Relaxed structures: RbBaBr3

Films of RbBaBr3 with (100) faces were cut to different thicknesses. Each has the bulk's composition, and bare surfaces. Indices refer to the conventional cell of the ordered crystal (Pmmn). The in-plane lattice was held at the bulk's, and all atoms relaxed.

RbBaBr3 (Pmmn), relaxed in r2SCAN+rVV10 (our DFT code):
{"group": "Pmmn", "origin": 2, "cell": {"a": 4.901, "b": 7.838, "c": 10.171}, "sites": [["Ba", "2b", 0.25, 0.75, 0.6098], ["Br", "2b", 0.25, 0.75, 0.9172], ["Br", "4e", 0.25, 0.5147, 0.3423], ["Rb", "2a", 0.25, 0.25, 0.8652]]}

RbBaBr3 (Pmmn), relaxed in PBEsol+D3(BJ) (SIESTA):
{"group": "Pmmn", "origin": 2, "cell": {"a": 4.844, "b": 7.608, "c": 9.886}, "sites": [["Ba", "2b", 0.25, 0.75, 0.6066], ["Br", "2b", 0.25, 0.75, 0.9174], ["Br", "4e", 0.25, 0.5141, 0.3371], ["Rb", "2a", 0.25, 0.25, 0.8666]]}

The (100) surface of RbBaBr3 (Pmmn), 4.9 Å film, relaxed in HSE06 (our DFT code):
10
Lattice="7.9534 0 0 0 10.4274 0 0 0 15.4455" pbc="T T F"
Br 3.977 9.111 5.945
Br 2.017 3.699 6.353
Br 5.936 3.699 6.353
Ba 3.977 6.136 6.787
Rb 0 9.056 7.637
Rb 3.977 1.371 7.808
Ba 0 4.291 8.659
Br 1.96 6.728 9.092
Br 5.994 6.728 9.092
Br 0 1.317 9.5

The (100) surface of RbBaBr3 (Pmmn), 4.9 Å film, relaxed in PBEsol (our DFT code):
10
Lattice="7.7867 0 0 0 10.1985 0 0 0 15.4455" pbc="T T F"
Br 3.893 8.952 5.953
Br 1.974 3.542 6.429
Br 5.812 3.542 6.429
Ba 3.893 5.988 6.751
Rb 0 8.914 7.465
Rb 3.893 1.284 7.98
Ba 0 4.211 8.694
Br 1.919 6.657 9.016
Br 5.868 6.657 9.016
Br 0 1.246 9.492

The (100) surface of RbBaBr3 (Pmmn), 4.9 Å film, relaxed in r2SCAN (our DFT code):
10
Lattice="7.9282 0 0 0 10.3201 0 0 0 15.4455" pbc="T T F"
Br 3.964 9.048 5.899
Br 2.022 3.537 6.468
Br 5.906 3.537 6.468
Ba 3.964 6.039 6.717
Rb 0 9.089 7.392
Rb 3.964 1.231 8.054
Ba 0 4.281 8.729
Br 1.942 6.783 8.977
Br 5.986 6.783 8.977
Br 0 1.272 9.547

The (100) surface of RbBaBr3 (Pmmn), 4.9 Å film, relaxed in r2SCAN+rVV10 (our DFT code):
10
Lattice="7.839 0 0 0 10.1715 0 0 0 15.4455" pbc="T T F"
Br 3.92 8.935 5.843
Br 2.009 3.38 6.576
Br 5.83 3.38 6.576
Ba 3.92 5.918 6.662
Rb 0 9.108 7.216
Rb 3.92 1.063 8.23
Ba 0 4.253 8.784
Br 1.911 6.792 8.869
Br 5.928 6.792 8.869
Br 0 1.236 9.602

The (100) surface of RbBaBr3 (Pmmn), 4.9 Å film, relaxed in PBEsol+D3(BJ) (SIESTA):
10
Lattice="7.6067 0 0 0 9.8872 0 0 0 15.4455" pbc="T T F"
Br 3.803 8.736 5.825
Br 1.947 3.199 6.624
Br 5.66 3.199 6.624
Ba 3.803 5.747 6.646
Rb 0 8.972 7.064
Rb 3.803 0.915 8.381
Ba 0 4.14 8.799
Br 1.857 6.688 8.822
Br 5.75 6.688 8.822
Br 0 1.151 9.621

The (100) surface of RbBaBr3 (Pmmn), 7.3 Å film, relaxed in HSE06 (our DFT code):
15
Lattice="7.9534 0 0 0 10.4274 0 0 0 17.8909" pbc="T T F"
Rb 0 0.85 5.672
Br 3.977 8.932 5.68
Br 1.953 3.536 6.37
Br 6.001 3.536 6.37
Ba 3.977 5.935 6.559
Br 0 0.743 8.945
Ba 0 4.039 8.945
Br 2.004 6.705 8.945
Br 5.95 6.705 8.945
Rb 3.977 10.091 8.945
Ba 3.977 5.935 11.332
Br 1.953 3.536 11.521
Br 6.001 3.536 11.521
Rb 0 0.85 12.219
Br 3.977 8.932 12.211

The (100) surface of RbBaBr3 (Pmmn), 7.3 Å film, relaxed in PBEsol (our DFT code):
15
Lattice="7.7867 0 0 0 10.1985 0 0 0 17.8909" pbc="T T F"
Rb 0 0.761 5.728
Br 3.893 8.803 5.769
Br 1.932 3.402 6.433
Br 5.855 3.402 6.433
Ba 3.893 5.82 6.607
Br 0 0.681 8.945
Ba 0 3.935 8.945
Br 1.939 6.574 8.945
Br 5.848 6.574 8.945
Rb 3.893 10.092 8.945
Ba 3.893 5.82 11.283
Br 1.932 3.402 11.458
Br 5.855 3.402 11.458
Br 3.893 8.803 12.122
Rb 0 0.761 12.162

The (100) surface of RbBaBr3 (Pmmn), 7.3 Å film, relaxed in r2SCAN (our DFT code):
15
Lattice="7.9282 0 0 0 10.3201 0 0 0 17.8909" pbc="T T F"
Rb 0 0.741 5.686
Br 3.964 8.923 5.739
Br 1.979 3.424 6.415
Br 5.949 3.424 6.415
Ba 3.964 5.894 6.58
Rb 3.964 0.013 8.945
Br 0 0.67 8.945
Ba 0 3.972 8.945
Br 1.974 6.655 8.945
Br 5.955 6.655 8.945
Ba 3.964 5.894 11.311
Br 1.979 3.424 11.476
Br 5.949 3.424 11.476
Rb 0 0.741 12.205
Br 3.964 8.923 12.152

The (100) surface of RbBaBr3 (Pmmn), 9.8 Å film, relaxed in HSE06 (our DFT code):
20
Lattice="7.9534 0 0 0 10.4274 0 0 0 20.3364" pbc="T T F"
Br 3.977 8.688 5.699
Br 2.008 3.282 6.529
Br 5.946 3.282 6.529
Ba 3.977 5.703 6.604
Rb 0 8.85 6.839
Rb 3.977 0.82 8.081
Br 1.898 6.646 8.817
Br 6.056 6.646 8.817
Ba 0 3.87 8.915
Br 0 0.684 9.18
Br 3.977 9.743 11.157
Ba 3.977 6.557 11.421
Br 2.079 3.781 11.52
Br 5.875 3.781 11.52
Rb 0 9.608 12.255
Rb 3.977 1.577 13.497
Ba 0 4.724 13.732
Br 1.969 7.145 13.807
Br 5.985 7.145 13.807
Br 0 1.739 14.638

The (100) surface of RbBaBr3 (Pmmn), 9.8 Å film, relaxed in PBEsol (our DFT code):
20
Lattice="7.7867 0 0 0 10.1985 0 0 0 20.3364" pbc="T T F"
Br 3.893 8.531 5.762
Br 1.954 3.175 6.574
Br 5.833 3.175 6.574
Ba 3.893 5.573 6.638
Rb 0 8.68 6.828
Rb 3.893 0.8 8.146
Br 1.856 6.527 8.829
Br 5.931 6.527 8.829
Ba 0 3.805 8.943
Br 0 0.661 9.179
Br 3.893 9.538 11.157
Ba 3.893 6.393 11.394
Br 2.038 3.671 11.508
Br 5.749 3.671 11.508
Rb 0 9.399 12.19
Rb 3.893 1.518 13.509
Ba 0 4.626 13.698
Br 1.939 7.023 13.763
Br 5.847 7.023 13.763
Br 0 1.667 14.575

The (100) surface of RbBaBr3 (Pmmn), 9.8 Å film, relaxed in r2SCAN (our DFT code):
20
Lattice="7.9282 0 0 0 10.3201 0 0 0 20.3364" pbc="T T F"
Br 3.964 8.667 5.711
Br 1.998 3.24 6.53
Br 5.931 3.24 6.53
Ba 3.964 5.671 6.6
Rb 0 8.806 6.763
Rb 3.964 0.836 8.151
Br 1.888 6.635 8.823
Br 6.04 6.635 8.823
Ba 0 3.858 8.922
Br 0 0.673 9.16
Br 3.964 9.647 11.177
Ba 3.964 6.462 11.414
Br 2.076 3.685 11.513
Br 5.852 3.685 11.513
Rb 0 9.484 12.186
Rb 3.964 1.514 13.573
Ba 0 4.649 13.736
Br 1.967 7.08 13.806
Br 5.962 7.08 13.806
Br 0 1.653 14.625

The (100) surface of RbBaBr3 (Pmmn), 9.8 Å film, relaxed in r2SCAN+rVV10 (our DFT code):
20
Lattice="7.839 0 0 0 10.1715 0 0 0 20.3364" pbc="T T F"
Br 3.92 8.629 5.759
Br 1.972 3.209 6.54
Br 5.867 3.209 6.54
Ba 3.92 5.637 6.625
Rb 0 8.745 6.708
Rb 3.92 0.874 8.239
Br 1.859 6.604 8.848
Br 5.98 6.604 8.848
Ba 0 3.838 8.93
Br 0 0.671 9.145
Br 3.92 9.501 11.191
Ba 3.92 6.333 11.406
Br 2.061 3.567 11.488
Br 5.778 3.567 11.488
Rb 0 9.297 12.097
Rb 3.92 1.427 13.628
Ba 0 4.534 13.712
Br 1.947 6.963 13.797
Br 5.892 6.963 13.797
Br 0 1.543 14.578

The (100) surface of RbBaBr3 (Pmmn), 9.8 Å film, relaxed in PBEsol+D3(BJ) (SIESTA):
20
Lattice="7.6067 0 0 0 9.8872 0 0 0 20.3364" pbc="T T F"
Br 3.803 8.435 5.768
Br 1.895 3.085 6.55
Br 5.712 3.085 6.55
Rb 0 8.578 6.637
Ba 3.803 5.494 6.683
Rb 3.803 0.834 8.299
Ba 0 3.757 8.935
Br 1.795 6.49 8.875
Br 5.812 6.49 8.875
Br 0 0.632 9.129
Br 3.803 9.255 11.208
Ba 3.803 6.13 11.401
Br 2.008 3.397 11.461
Br 5.599 3.397 11.461
Rb 0 9.053 12.038
Rb 3.803 1.309 13.699
Ba 0 4.393 13.654
Br 1.909 6.802 13.787
Br 5.698 6.802 13.787
Br 0 1.452 14.568

The (100) surface of RbBaBr3 (Pmmn), 12.2 Å film, relaxed in HSE06 (our DFT code):
25
Lattice="7.9534 0 0 0 10.4274 0 0 0 22.7818" pbc="T T F"
Rb 0 0.883 5.533
Br 3.977 9.038 5.637
Br 2.036 3.523 6.4
Br 5.917 3.523 6.4
Ba 3.977 6.078 6.648
Rb 3.977 0.818 8.513
Br 0 0.755 8.762
Ba 0 3.98 8.907
Br 1.906 6.691 8.955
Br 6.048 6.691 8.955
Br 2.061 3.491 11.391
Br 5.892 3.491 11.391
Ba 3.977 6.174 11.391
Rb 0 9.048 11.391
Br 3.977 9.403 11.391
Br 1.906 6.691 13.827
Br 6.048 6.691 13.827
Ba 0 3.98 13.874
Br 0 0.755 14.02
Rb 3.977 0.818 14.269
Ba 3.977 6.078 16.134
Br 2.036 3.523 16.381
Br 5.917 3.523 16.381
Br 3.977 9.038 17.145
Rb 0 0.883 17.249

The (100) surface of RbBaBr3 (Pmmn), 12.2 Å film, relaxed in PBEsol (our DFT code):
25
Lattice="7.7867 0 0 0 10.1985 0 0 0 22.7818" pbc="T T F"
Rb 0 0.827 5.641
Br 3.893 8.896 5.744
Br 2 3.422 6.494
Br 5.787 3.422 6.494
Ba 3.893 5.958 6.721
Rb 3.893 0.841 8.572
Br 0 0.724 8.821
Ba 0 3.899 8.956
Br 1.855 6.575 8.996
Br 5.931 6.575 8.996
Br 2.031 3.368 11.391
Br 5.756 3.368 11.391
Ba 3.893 6.015 11.391
Rb 0 8.81 11.391
Br 3.893 9.195 11.391
Ba 0 3.899 13.826
Br 1.855 6.575 13.786
Br 5.931 6.575 13.786
Br 0 0.724 13.961
Rb 3.893 0.841 14.21
Ba 3.893 5.958 16.061
Br 2 3.422 16.288
Br 5.787 3.422 16.288
Br 3.893 8.896 17.038
Rb 0 0.827 17.141

The (100) surface of RbBaBr3 (Pmmn), 12.2 Å film, relaxed in r2SCAN (our DFT code):
25
Lattice="7.9282 0 0 0 10.3201 0 0 0 22.7818" pbc="T T F"
Rb 0 0.798 5.577
Br 3.964 9.019 5.693
Br 2.036 3.456 6.432
Br 5.893 3.456 6.432
Ba 3.964 6.031 6.657
Rb 3.964 0.906 8.565
Br 0 0.717 8.804
Ba 0 3.932 8.925
Br 1.89 6.655 8.965
Br 6.038 6.655 8.965
Br 2.075 3.404 11.391
Br 5.854 3.404 11.391
Ba 3.964 6.111 11.391
Rb 0 8.883 11.391
Br 3.964 9.327 11.391
Br 1.89 6.655 13.816
Br 6.038 6.655 13.816
Ba 0 3.932 13.857
Br 0 0.717 13.978
Rb 3.964 0.906 14.216
Ba 3.964 6.031 16.125
Br 2.036 3.456 16.35
Br 5.893 3.456 16.35
Br 3.964 9.019 17.089
Rb 0 0.798 17.205

The (100) surface of RbBaBr3 (Pmmn), 12.2 Å film, relaxed in r2SCAN+rVV10 (our DFT code):
25
Lattice="7.839 0 0 0 10.1715 0 0 0 22.7818" pbc="T T F"
Rb 0 0.703 5.645
Br 3.92 8.963 5.767
Br 2.015 3.387 6.474
Br 5.824 3.387 6.474
Ba 3.92 5.964 6.684
Rb 3.92 0.961 8.63
Br 0 0.676 8.852
Ba 0 3.871 8.95
Br 1.859 6.59 8.986
Br 5.98 6.59 8.986
Br 2.068 3.306 11.391
Br 5.771 3.306 11.391
Ba 3.92 6.018 11.391
Rb 0 8.708 11.391
Br 3.92 9.21 11.391
Ba 0 3.871 13.832
Br 1.859 6.59 13.796
Br 5.98 6.59 13.796
Br 0 0.676 13.93
Rb 3.92 0.961 14.152
Ba 3.92 5.964 16.098
Br 2.015 3.387 16.308
Br 5.824 3.387 16.308
Br 3.92 8.963 17.015
Rb 0 0.703 17.137

The (100) surface of RbBaBr3 (Pmmn), 12.2 Å film, relaxed in PBEsol+D3(BJ) (SIESTA):
25
Lattice="7.6067 0 0 0 9.8872 0 0 0 22.7818" pbc="T T F"
Rb 0 0.521 5.77
Br 3.803 8.773 5.807
Br 1.948 3.262 6.527
Br 5.659 3.262 6.527
Ba 3.803 5.814 6.731
Rb 3.803 0.938 8.658
Br 0 0.643 8.904
Ba 0 3.789 8.98
Br 1.797 6.484 9.003
Br 5.81 6.484 9.003
Br 2.012 3.173 11.391
Br 5.595 3.173 11.391
Ba 3.803 5.842 11.391
Rb 0 8.475 11.391
Br 3.803 8.978 11.391
Ba 0 3.789 13.802
Br 1.797 6.484 13.779
Br 5.81 6.484 13.779
Br 0 0.643 13.878
Rb 3.803 0.938 14.124
Ba 3.803 5.814 16.051
Br 1.948 3.262 16.255
Br 5.659 3.262 16.255
Rb 0 0.521 17.012
Br 3.803 8.773 16.975
